Relaxed structures: CaMg4Hf

The amount of Y in CaMg4Hf was varied, by putting it in place of one Ca atom in cells of 36 and 24 atoms. In each cell the atoms and the lattice relaxed.

Y substituting for Ca in CaMg4Hf (P-6m2), 16.7% Y, relaxed in PBE (VASP):
{"group": "P31m", "cell": {"a": 10.32, "c": 9.581}, "sites": [["Ca", "1a", 0, 0, 0.806], ["Ca", "2b", "1/3", "2/3", 0.1954], ["Ca", "2b", "1/3", "2/3", 0.8051], ["Hf", "3c", 0, 0.3252, 0.3388], ["Hf", "3c", 0, 0.3359, 0.6562], ["Mg", "3c", 0, 0.4936, 0.0002], ["Mg", "3c", 0, 0.6675, 0.7485], ["Mg", "3c", 0, 0.6696, 0.2512], ["Mg", "3c", 0, 0.8361, 0.4987], ["Mg", "6d", 0.1591, 0.33, 0.0023], ["Mg", "6d", 0.1683, 0.6655, 0.4996], ["Y", "1a", 0, 0, 0.2004]]}

Y substituting for Ca in CaMg4Hf (P-6m2), 25% Y, relaxed in PBE (VASP):
24
Lattice="2.9799 5.1614 0 -5.9599 0 0 0 0 19.0744" pbc="T T T"
Mg -1.434 2.613 0.054
Mg 1.434 2.613 0.054
Mg 0 5.096 0.054
Y 0 0 1.881
Mg -2.98 1.72 2.391
Hf 0 3.441 3.186
Mg -4.494 0.846 4.734
Mg -1.465 0.846 4.734
Mg -2.98 3.469 4.734
Hf 0 3.441 6.248
Mg -2.98 1.72 7.109
Ca 0 0 7.658
Mg -1.436 2.612 9.525
Mg 1.436 2.612 9.525
Mg 0 5.1 9.525
Ca 0 0 11.402
Mg -2.98 1.72 11.934
Hf 0 3.441 12.796
Mg -4.489 0.849 14.319
Mg -1.471 0.849 14.319
Mg -2.98 3.463 14.319
Hf 0 3.441 15.81
Mg -2.98 1.72 16.704
Ca 0 0 17.261
